Tetragonal Cu6MnO4 from first principles

The starting structure is that of Li6ZnO4 (P42/nmc), with Zn replaced by Mn, and Li replaced by Cu.

VASP relaxed the atoms and the lattice in PBE+U, with PBE PAW potentials (O, Mn_pv, Cu), a 520 eV cutoff, Gaussian smearing of 0.05 eV, U = 3.9 eV on Mn d and 3×3×4 k-points along the computed cell's own vectors. r2SCAN was run once at that geometry, with no U, from the same starting spins. The spins are collinear and spin–orbit coupling is left out, so no moment has an orbital part. An atom's moment is the part within a sphere round it, so the atoms' moments needn't add up to the cell's. In a test, such moments on V to Ni lay typically 0.2 to 0.4 μB from measured ordered moments. In a test, a search of spin orders like the one below ended with antiparallel spins for three in four known antiferromagnets, and with parallel ones for seven in eight ferromagnets.

Computing times, on virtual CPUs of a shared server
Method | k-points | Work | Runs | Total CPU time
PBE+U (VASP) | 3×3×4 | 1 cell of 22 atoms, relaxed | 4 | 79 min
r2SCAN (VASP) | 3×3×4 | 1 cell of 22 atoms, fixed geometry | 1 | 34 min
A total includes any relaxation, mostly from another method's geometry, and further runs for band edges, spin states, other properties or references, whose cells and meshes can differ.

A machine-learned potential finds that the relaxed structure, once disturbed, distorts and gains about 10 meV per atom or more. The atoms moved far, or the cell changed much in shape, as it relaxed. So its bonds may not be those of the starting structure. In a metal, r2SCAN tends to overstate moments. The PBE+U formation energy is against the pure elements, each relaxed by the same method but with no U on Mn. It includes the fitted corrections of Wang et al. (2021) that the Materials Project uses: −0.687 eV for each O and −1.668 eV for each Mn. In a test on known compounds, such values lay typically 0.05 eV per atom from measured enthalpies, and over 0.18 in one case of ten. It doesn't show whether the crystal is stable against other compounds.

Property | Method and value
Net spin moment of the 22-atom cell | PBE+U gives 10.00 μB, r2SCAN gives 10.00 μB
Formation energy | PBE+U gives −0.737 eV/atom
Volume | PBE+U gives 12.64 Å³ per atom

In PBE+U the state given has parallel spins, and no gap or one of under 0.1 eV. Its spins started with sizes of 5 μB on Mn and 1 μB on Cu. The crystal was first relaxed from a start with parallel spins, and one other pattern of signs was then tried at that geometry. The first state is the one given. The other had antiparallel spins that cancel, and lay 2 meV per atom of Mn above it. So small a difference leaves the true order open. The relaxation kept the symmetry of the atoms and their starting spins. Any distortions of under 0.02 Å were then averaged out.

The crystal is tetragonal (P42/nmc). Its 22-atom cell in JSON:
{"lattice_angstrom": [[7.2434, 0.0, 0.0], [0.0, 7.2434, 0.0], [0.0, 0.0, 5.2992]], "species": ["O", "O", "O", "O", "O", "O", "O", "O", "Mn", "Mn", "Cu", "Cu", "Cu", "Cu", "Cu", "Cu", "Cu", "Cu", "Cu", "Cu", "Cu", "Cu"], "fractional": [[0.7599, 0.0, 0.2712], [0.5, 0.2599, 0.7712], [0.2599, 0.5, 0.2288], [0.0, 0.2401, 0.7288], [0.0, 0.7599, 0.7288], [0.5, 0.7401, 0.7712], [0.2401, 0.0, 0.2712], [0.7401, 0.5, 0.2288], [0.5, 0.5, 0.0], [0.0, 0.0, 0.5], [0.0, 0.5, 0.2136], [0.5, 0.0, 0.2864], [0.3291, 0.6709, 0.5], [0.1709, 0.1709, 0.0], [0.8291, 0.8291, 0.0], [0.6709, 0.3291, 0.5], [0.1709, 0.8291, 0.0], [0.3291, 0.3291, 0.5], [0.6709, 0.6709, 0.5], [0.5, 0.0, 0.7864], [0.0, 0.5, 0.7136], [0.8291, 0.1709, 0.0]]}

Spin moments in μB, in the same order of atoms:
PBE+U: 0.02 0.02 0.02 0.02 0.02 0.02 0.02 0.02 4.57 4.57 0.02 0.02 0.02 0.02 0.02 0.02 0.02 0.02 0.02 0.02 0.02 0.02
r2SCAN: 0.04 0.04 0.04 0.04 0.04 0.04 0.04 0.04 4.45 4.45 0.02 0.02 0.02 0.02 0.02 0.02 0.02 0.02 0.02 0.02 0.02 0.02